Magnetic moments of La2Tm2NiO7 (C2/m)

The starting structure is that of La4PdO7 (C2/m), with the La on one of its sites replaced by Tm, and Pd replaced by Ni.

Method
VASP relaxed the atoms and the lattice in PBE+U, with PBE PAW potentials (O, Ni_pv, La, Tm_3), a 520 eV cutoff, Gaussian smearing of 0.05 eV, U = 6.2 eV on Ni d and 4×4×3 k-points along the computed cell's own vectors. r2SCAN was run once at that geometry, with no U, from the same starting spins. The spins are collinear and spin–orbit coupling is left out, so no moment has an orbital part. An atom's moment is the part within a sphere round it, so the atoms' moments needn't add up to the cell's. In a test, such moments on V to Ni lay typically 0.2 to 0.4 μB from measured ordered moments. In a test, a search of spin orders like the one below ended with antiparallel spins for three in four known antiferromagnets, and with parallel ones for seven in eight ferromagnets.

Computing times, on virtual CPUs of a shared server
Method | k-points | Work | Runs | Total CPU time
PBE+U (VASP) | 4×4×3 | 1 cell of 24 atoms, relaxed | 12 | 33 h
r2SCAN (VASP) | 4×4×3 | 1 cell of 24 atoms, fixed geometry | 1 | 2.5 h
A total includes any relaxation, mostly from another method's geometry, and further runs for band edges, spin states, other properties or references, whose cells and meshes can differ.

The 4f electrons of Tm are frozen in the core, as in Tm³⁺, so no computed moment includes theirs. By Hund's rules the free ion has 7 μB, from spin and orbit together, and a crystal's field can lower that. The PBE+U formation energy is against the pure elements, each relaxed by the same method but with no U on Ni. It includes the fitted corrections of Wang et al. (2021) that the Materials Project uses: −0.687 eV for each O and −2.541 eV for each Ni. In a test on known compounds, such values lay typically 0.05 eV per atom from measured enthalpies, and over 0.18 in one case of ten. It doesn't show whether the crystal is stable against other compounds.

Structure
The crystal is monoclinic (C2/m). Its 24-atom cell in extended XYZ format, in Å:
24
Lattice="-6.538 1.9284 0.0689 -0.1936 1.9284 -6.6515 0 -7.7138 0" pbc="T T T"
O -1.048 -1.928 -2.793
O -5.683 1.928 -3.79
O -2.141 1.928 -5.979
O -4.59 -1.928 -0.603
O -2.836 0 -1.94
O 0 -1.928 0
O -3.896 0 -4.643
O -1.048 -5.785 -2.793
O -5.683 -1.928 -3.79
O -2.141 -1.928 -5.979
O -4.59 -5.785 -0.603
O -2.836 -3.857 -1.94
O 0 -5.785 0
O -3.896 -3.857 -4.643
Ni 0 0 0
Ni 0 -3.857 0
La -5.139 0 -2.522
La -1.593 0 -4.061
La -5.139 -3.857 -2.522
La -1.593 -3.857 -4.061
Tm -2.262 -1.928 -0.989
Tm -4.47 1.928 -5.593
Tm -2.262 -5.785 -0.989
Tm -4.47 -1.928 -5.593

Spin moments in μB, without the 4f electrons of Tm, in the same order of atoms:
PBE+U: 0.00 0.00 0.04 −0.04 0.00 0.00 0.00 0.00 0.00 −0.04 0.04 0.00 0.00 0.00 1.72 −1.72 0.00 0.00 0.00 0.00 −0.01 0.01 0.01 −0.01
r2SCAN: 0.00 0.00 0.05 −0.05 0.00 0.00 0.00 0.00 0.00 −0.05 0.05 0.00 0.00 0.00 1.55 −1.55 0.00 0.00 0.00 0.00 −0.01 0.01 0.01 −0.01

Results
Property | Method and value
Net spin moment of the 24-atom cell, without the 4f electrons of Tm | PBE+U gives 0.00 μB, r2SCAN gives 0.00 μB
Formation energy | PBE+U gives −3.415 eV/atom
Volume | PBE+U gives 13.98 Å³ per atom

In PBE+U the state given has antiparallel spins that cancel, and a gap at the computed k-points. Its spins started with sizes of 3 μB on Ni. The cell was doubled to hold this order. The crystal was first relaxed from a start with parallel spins, and two other patterns of signs were then tried at that geometry. The lower lay 47 meV per atom of Ni below the first state, so it was relaxed in its turn and is the one given. The first had parallel spins, with a net moment of 4.00 μB for this cell. An order that wasn't tried may lie lower. The relaxation kept the symmetry of the atoms and their starting spins. Any distortions of under 0.02 Å were then averaged out.